Orthorhombic Sn2Ge8Se5STe4 from first principles

Sn2Ge8Se5STe4 was modelled from SnGe4Se3Te2 (I4mm; itself made from GeSe by substitution) by replacing 16.7% of the Se by S in an ordered pattern.

Method
Structure relaxed by r2SCAN in our DFT code. Also run on that structure: the hybrid HSE06 (VASP).

Computing times, on virtual CPUs of a shared AMD EPYC server
Method | k-points | One run
r2SCAN (our DFT code) | 4×4×4 | 2.7 min on 2 CPUs
r2SCAN (VASP) | 4×4×4 | not given
HSE06 (VASP) | 2×2×2 | not given
One run is the wall time to compute the 20-atom cell from scratch, at fixed geometry with those k-points, plus any analysis of its bands, orbitals and charges, which differs between methods.

A machine-learned potential finds that this structure, once disturbed, distorts and gains at least 9 meV per atom. Spin-orbit coupling is left out of the properties listed below, though the crystal holds Te. The formation energy's elemental references include the S8 molecule.

Structure
data_Sn2Ge8Se5STe4
_symmetry_space_group_name_H-M 'Amm2'
_symmetry_Int_Tables_number 38
_cell_length_a 5.846
_cell_length_b 5.846
_cell_length_c 29.984
_cell_angle_alpha 90
_cell_angle_beta 90
_cell_angle_gamma 90
loop_
_atom_site_label
_atom_site_fract_x
_atom_site_fract_y
_atom_site_fract_z
Ge1 0 0 0.0026
Ge2 0.5 0 0.5064
Ge3 0.5 0 0.7124
Ge4 0 0 0.2124
Ge5 0 0 0.8026
Ge6 0.5 0 0.3032
Ge7 0.5 0 0.9091
Ge8 0 0 0.4091
S1 0.5 0 0.5864
Se1 0 0 0.0879
Se2 0.5 0 0.7969
Se3 0 0 0.297
Se4 0 0 0.495
Se5 0.5 0 0.9949
Sn1 0 0 0.598
Sn2 0.5 0 0.0981
Te1 0 0 0.6985
Te2 0.5 0 0.1983
Te3 0 0 0.8955
Te4 0.5 0 0.3957

Stability
At 0 K, the machine-learned potential PET-MAD-S 1.6 finds it unstable, with imaginary vibration at the zone centre (down to 106i cm⁻¹).

Properties
Property | Method and value
Band gap (eV) | r2SCAN gives 0.36, HSE06 gives 0.62
Formation energy (eV/atom) | r2SCAN gives −0.127
Volume per atom (Å³) | r2SCAN gives 25.62
Harmonic-mean electron mass (m_e) | r2SCAN gives 0.190

In r2SCAN the gap is nearly direct in this ordered cell; the valence edge is mainly Te p and Ge s.